Relaxed structures: SiO2

In SiO2, every Si atom was replaced by C, Ge or Sn. Each began in the structure of SiO2, and the atoms and the lattice relaxed within its symmetry.

CO2 (P6222), unstable to distortion according to a learned potential, relaxed in PBEsol (Quantum ESPRESSO):
{"group": "P6_222", "cell": {"a": 4.258, "c": 4.641}, "sites": [["C", "3c", 0, 0.5, "2/3"], ["O", "6j", 0.1897, 0.3794, 0.5]]}
